Relaxed structures: Rh3Ga

The outermost plane of Ga on both faces of a (111) film of Rh3Ga was replaced by Al, In or Pt. The film has 24 atoms in its cell. They relaxed, at the in-plane lattice that an earlier step gave it.

A (111) film of Rh3Ga, about 13 Å thick, relaxed in PBEsol:
24
Lattice="5.3592 0 0 -2.6796 4.6412 0 0 0 23.9396" pbc="T T F"
Ga 2.68 1.547 6.466
Rh 0 1.568 6.568
Rh -1.321 3.857 6.568
Rh 1.321 3.857 6.568
Rh 1.348 0.778 8.677
Rh 4.012 0.778 8.677
Ga 0 3.094 8.719
Rh 2.68 3.085 8.677
Ga 0 0 10.877
Rh 2.68 0.003 10.862
Rh 1.342 2.319 10.862
Rh 4.017 2.319 10.862
Rh 0 1.544 13.077
Ga 2.68 1.547 13.063
Rh -1.342 3.869 13.077
Rh 1.342 3.869 13.077
Ga 0 3.094 15.221
Rh 1.332 0.769 15.263
Rh 4.027 0.769 15.263
Rh 2.68 3.103 15.263
Rh -1.321 2.331 17.372
Rh 1.321 2.331 17.372
Rh 0 4.62 17.372
Ga 0 0 17.474

A (111) film of Rh3Ga, about 13 Å thick, relaxed in r2SCAN:
24
Lattice="5.3592 0 0 -2.6796 4.6412 0 0 0 23.9396" pbc="T T F"
Ga 2.68 1.547 6.426
Rh 0 1.57 6.524
Rh -1.32 3.856 6.524
Rh 1.32 3.856 6.524
Rh 1.346 0.777 8.646
Rh 4.013 0.777 8.646
Rh 2.68 3.087 8.646
Ga 0 3.094 8.691
Ga 0 0 10.87
Rh 2.68 0.003 10.851
Rh 1.342 2.319 10.851
Rh 4.017 2.319 10.851
Rh 0 1.544 13.088
Ga 2.68 1.547 13.069
Rh -1.342 3.869 13.088
Rh 1.342 3.869 13.088
Ga 0 3.094 15.248
Rh 1.333 0.77 15.294
Rh 4.026 0.77 15.294
Rh 2.68 3.102 15.294
Rh -1.32 2.332 17.415
Rh 1.32 2.332 17.415
Rh 0 4.618 17.415
Ga 0 0 17.514

A (111) film of Rh3Ga, about 13 Å thick, with Al for the outermost Ga, relaxed in PBEsol:
24
Lattice="5.3592 0 0 -2.6796 4.6412 0 0 0 24.0085" pbc="T T F"
Al 2.68 1.547 6.602
Rh 0 1.568 6.588
Rh -1.321 3.857 6.588
Rh 1.321 3.857 6.588
Rh 1.34 0.774 8.717
Rh 4.019 0.774 8.717
Ga 0 3.094 8.738
Rh 2.68 3.093 8.717
Ga 0 0 10.94
Rh 2.68 0 10.891
Rh -1.34 2.32 10.891
Rh 1.34 2.32 10.891
Rh 0 1.547 13.117
Ga 2.68 1.547 13.069
Rh -1.34 3.868 13.117
Rh 1.34 3.868 13.117
Rh 1.339 0.773 15.292
Rh 4.02 0.773 15.292
Ga 0 3.094 15.271
Rh 2.68 3.095 15.292
Al 0 0 17.406
Rh -1.321 2.331 17.42
Rh 1.321 2.331 17.42
Rh 0 4.62 17.42

A (111) film of Rh3Ga, about 13 Å thick, with Al for the outermost Ga, relaxed in r2SCAN:
24
Lattice="5.3592 0 0 -2.6796 4.6412 0 0 0 24.0085" pbc="T T F"
Rh 0 1.57 6.543
Rh -1.32 3.856 6.543
Rh 1.32 3.856 6.543
Al 2.68 1.547 6.579
Rh 1.338 0.773 8.686
Rh 4.021 0.773 8.686
Ga 0 3.094 8.708
Rh 2.68 3.096 8.686
Ga 0 0 10.941
Rh 2.68 0 10.879
Rh -1.34 2.321 10.879
Rh 1.34 2.321 10.879
Rh 0 1.547 13.13
Ga 2.68 1.547 13.067
Rh -1.34 3.868 13.13
Rh 1.34 3.868 13.13
Rh 1.341 0.774 15.322
Rh 4.018 0.774 15.322
Ga 0 3.094 15.301
Rh 2.68 3.092 15.322
Al 0 0 17.43
Rh -1.32 2.332 17.466
Rh 1.32 2.332 17.466
Rh 0 4.618 17.466

A (111) film of Rh3Ga, about 13 Å thick, with In for the outermost Ga, relaxed in PBEsol:
24
Lattice="5.3592 0 0 -2.6796 4.6412 0 0 0 24.0085" pbc="T T F"
In 2.68 1.547 6.15
Rh 0 1.573 6.609
Rh -1.317 3.855 6.609
Rh 1.317 3.855 6.609
Rh 1.351 0.78 8.714
Rh 4.008 0.78 8.714
Rh 2.68 3.081 8.714
Ga 0 3.094 8.757
Ga 0 0 10.898
Rh 2.68 0.002 10.901
Rh 1.342 2.319 10.901
Rh 4.017 2.319 10.901
Rh 0 1.545 13.108
Ga 2.68 1.547 13.11
Rh -1.342 3.869 13.108
Rh 1.342 3.869 13.108
Rh 1.329 0.767 15.294
Rh 4.031 0.767 15.294
Ga 0 3.094 15.252
Rh 2.68 3.107 15.294
Rh -1.317 2.334 17.399
Rh 1.317 2.334 17.399
Rh 0 4.615 17.399
In 0 0 17.859

A (111) film of Rh3Ga, about 13 Å thick, with In for the outermost Ga, relaxed in r2SCAN:
24
Lattice="5.3592 0 0 -2.6796 4.6412 0 0 0 24.0085" pbc="T T F"
In 2.68 1.547 6.076
Rh 0 1.575 6.567
Rh -1.316 3.854 6.567
Rh 1.316 3.854 6.567
Rh 1.35 0.78 8.684
Rh 4.009 0.78 8.684
Ga 0 3.094 8.73
Rh 2.68 3.082 8.684
Ga 0 0 10.888
Rh 2.68 0.003 10.891
Rh 1.342 2.319 10.891
Rh 4.017 2.319 10.891
Rh 0 1.544 13.118
Ga 2.68 1.547 13.12
Rh -1.342 3.869 13.118
Rh 1.342 3.869 13.118
Rh 1.329 0.768 15.325
Rh 4.03 0.768 15.325
Ga 0 3.094 15.278
Rh 2.68 3.106 15.325
Rh -1.316 2.335 17.442
Rh 1.316 2.335 17.442
Rh 0 4.613 17.442
In 0 0 17.933

A (111) film of Rh3Ga, about 13 Å thick, with Pt for the outermost Ga, relaxed in PBEsol:
24
Lattice="5.3592 0 0 -2.6796 4.6412 0 0 0 24.0085" pbc="T T F"
Pt 2.68 1.547 6.538
Rh 0 1.568 6.588
Rh -1.322 3.857 6.588
Rh 1.322 3.857 6.588
Rh 1.326 0.766 8.728
Rh 4.033 0.766 8.728
Ga 0 3.094 8.731
Rh 2.68 3.11 8.728
Ga 0 0 10.944
Rh 2.68 0.002 10.898
Rh 1.341 2.32 10.898
Rh 4.018 2.32 10.898
Rh 0 1.545 13.111
Ga 2.68 1.547 13.064
Rh -1.341 3.869 13.111
Rh 1.341 3.869 13.111
Rh 1.353 0.781 15.281
Rh 4.006 0.781 15.281
Ga 0 3.094 15.278
Rh 2.68 3.079 15.281
Rh -1.322 2.331 17.42
Rh 1.322 2.331 17.42
Rh 0 4.62 17.42
Pt 0 0 17.471

A (111) film of Rh3Ga, about 13 Å thick, with Pt for the outermost Ga, relaxed in r2SCAN:
24
Lattice="5.3592 0 0 -2.6796 4.6412 0 0 0 24.0085" pbc="T T F"
Pt 2.68 1.547 6.482
Rh 0 1.567 6.551
Rh -1.323 3.858 6.551
Rh 1.323 3.858 6.551
Rh 1.325 0.765 8.705
Rh 4.034 0.765 8.705
Ga 0 3.094 8.702
Rh 2.68 3.112 8.705
Ga 0 0 10.939
Rh 2.68 0.001 10.887
Rh 1.341 2.32 10.887
Rh 4.018 2.32 10.887
Rh 0 1.546 13.121
Ga 2.68 1.547 13.07
Rh -1.341 3.868 13.121
Rh 1.341 3.868 13.121
Rh 1.355 0.782 15.303
Rh 4.004 0.782 15.303
Ga 0 3.094 15.307
Rh 2.68 3.077 15.303
Pt 0 0 17.526
Rh -1.323 2.33 17.458
Rh 1.323 2.33 17.458
Rh 0 4.621 17.458
